Relaxed structures: Fe5Pt4

In Fe5Pt4, the spins of the Fe atoms were started parallel, alternating in sign from one plane of Fe to the next, or absent. The atoms, the lattice and the sizes of the moments relaxed in each state.

Fe5Pt4 (I4/mmm), spins ferromagnetic, relaxed in PBEsol (VASP):
{"group": "I4/mmm", "cell": {"a": 7.979, "c": 3.726}, "sites": [["Fe", "2a", 0, 0, 0], ["Fe", "8h", 0.1656, 0.1656, 0.5], ["Pt", "8i", 0, 0.3208, 0]]}

Fe5Pt4 (I4/mmm), spins alternating (001) planes, relaxed in PBEsol (VASP):
{"group": "I4/mmm", "cell": {"a": 7.811, "c": 3.822}, "sites": [["Fe", "2a", 0, 0, 0], ["Fe", "8h", 0.1568, 0.1568, 0.5], ["Pt", "8i", 0, 0.3195, 0]]}

Fe5Pt4 (I4/mmm), no spin, relaxed in PBEsol (VASP):
{"group": "I4/mmm", "cell": {"a": 7.749, "c": 3.671}, "sites": [["Fe", "2a", 0, 0, 0], ["Fe", "8h", 0.1545, 0.1545, 0.5], ["Pt", "8i", 0, 0.3181, 0]]}
